Monoclinic Sr2Ca2IBr7 from first principles

This crystal was built from SrCaI4 (P2/m) by replacing 87.5% of the I by Br in an ordered pattern.

Our DFT code relaxed the cell in r2SCAN+D3(BJ), with our DFT code's soft PAW datasets, plane waves to 500 eV, Gaussian smearing of 0.02 eV. A copy was also relaxed with the hybrid HSE06+D3 (VASP).

Computing times, on virtual CPUs of a shared Intel Xeon server
Method | k-points | One run
r2SCAN+D3(BJ) (our DFT code) | 4×4×4 | 4 min on 1 CPU
r2SCAN+D3(BJ) (VASP) | 4×4×4 | not given
r2SCAN (VASP) | 4×4×4 | not given
HLE17 (VASP) | 4×4×4 | not given
HSE06+D3 (VASP) | 2×2×2 | not given
M05 (VASP) | 2×2×2 | not given
One run is the wall time to compute the 12-atom cell from scratch, at fixed geometry with those k-points, plus any analysis of its bands, orbitals and charges, which differs between methods. Semilocal runs correct the energies, forces and stresses of HSE06+D3 (VASP) for a coarse k-mesh, and a single run's time leaves them out.

Spin-orbit coupling is left out of the properties listed below, though the crystal holds I. The formation energy's elemental references include the Br2 molecule and the I2 molecule. HSE06+D3 (VASP): In tests on layered crystals, this functional mostly had a layer's own lattice within 1%, but put the layers 2 to 3% too far apart. The HSE06+D3 k-mesh is coarse, which can put its gap about 0.1 eV off.

The crystal is monoclinic (Cm). Its primitive cell in fractional coordinates:
a, b, c = 7.791, 7.791, 8.832 Å; α, β, γ = 106.8°, 106°, 111.08°
Ca 0 0.0085 0.5023
Ca 0.4938 0.5023 0.5023
Sr 0.0005 0.9994 0
Sr 0.496 0.4996 0.9956
Br 0.7074 0.9494 0.6568
Br 0.206 0.4529 0.6589
Br 0.2903 0.0563 0.3466
Br 0.7161 0.9615 0.1805
Br 0.219 0.4644 0.1805
Br 0.7793 0.5357 0.8163
Br 0.2806 0.037 0.8163
I 0.8109 0.533 0.3439

At 0 K, r2SCAN+D3(BJ) finds no imaginary vibration at the zone centre. Its r2SCAN+D3(BJ) energy of mixing from SrCaI4 and SrCaBr4 in the P2/m structure is +3 meV/atom.

Property | Method and value
Band gap (eV) | r2SCAN+D3(BJ) gives 4.72, HSE06+D3 gives 5.33
Formation energy (eV/atom) | r2SCAN+D3(BJ) gives −2.485
Volume per atom (Å³) | r2SCAN+D3(BJ) gives 36.12, HSE06+D3 gives 37.40

In r2SCAN+D3(BJ) the gap is nearly direct in this ordered cell; the valence edge is mainly I p and Br p; the conduction edge is mainly Sr d and Ca d. Local-orbital LDA in the program SIESTA disagrees on the volume per atom, giving 32.56 Å³.